Relaxed structures: NbWSi4

The outermost plane of Si on both faces of a (100) film of NbWSi4 was replaced by Al, Ge or As. The film has 12 atoms in its cell. They relaxed, at the in-plane lattice that an earlier step gave it.

A (100) film of NbWSi4, about 8 Å thick ({001} on the underlying tetragonal axes), relaxed in PBEsol (VASP):
12
Lattice="3.2297 0 0 0 6.4691 0 0 0 19.661" pbc="T T F"
Si 0 0.169 6.637
Si 0 3.099 6.669
Nb 1.615 4.859 7.755
W 1.615 1.63 7.941
Si 0 0.002 9.168
Si 0 3.256 9.206
Si 1.615 1.635 10.493
Si 1.615 4.85 10.455
W 0 0.007 11.72
Nb 0 3.247 11.906
Si 1.615 1.468 13.024
Si 1.615 5.007 12.992

A (100) film of NbWSi4, about 8 Å thick ({001} on the underlying tetragonal axes), with Al for the outermost Si, relaxed in PBEsol (VASP):
12
Lattice="3.2297 0 0 0 6.4691 0 0 0 19.3966" pbc="T T F"
Al 0 0.125 6.373
Al 0 3.121 6.365
Nb 1.615 4.854 7.674
W 1.615 1.636 7.81
Si 0 0.035 9.013
Si 0 3.225 9.032
Si 1.615 1.602 10.384
Si 1.615 4.881 10.364
W 0 0.001 11.587
Nb 0 3.252 11.723
Al 1.615 1.512 13.024
Al 1.615 4.985 13.032

A (100) film of NbWSi4, about 8 Å thick ({001} on the underlying tetragonal axes), with Ge for the outermost Si, relaxed in PBEsol (VASP):
12
Lattice="3.2297 0 0 0 6.4691 0 0 0 19.3966" pbc="T T F"
Ge 0 0.15 6.326
Ge 0 3.104 6.342
Nb 1.615 4.855 7.643
W 1.615 1.635 7.828
Si 0 0.013 9.02
Si 0 3.245 9.049
Si 1.615 4.861 10.348
Si 1.615 1.624 10.376
W 0 0.002 11.568
Nb 0 3.251 11.754
Ge 1.615 1.486 13.071
Ge 1.615 5.002 13.054

A (100) film of NbWSi4, about 8 Å thick ({001} on the underlying tetragonal axes), with As for the outermost Si, relaxed in PBEsol (VASP):
12
Lattice="3.2297 0 0 0 6.4691 0 0 0 19.3966" pbc="T T F"
As 0 0.118 6.281
As 0 3.141 6.31
Nb 1.615 4.869 7.673
W 1.615 1.622 7.764
Si 0 0.011 9.043
Si 0 3.242 9.056
Si 1.615 4.865 10.341
Si 1.615 1.626 10.353
W 0 0.015 11.632
Nb 0 3.237 11.723
As 1.615 1.519 13.115
As 1.615 4.965 13.086
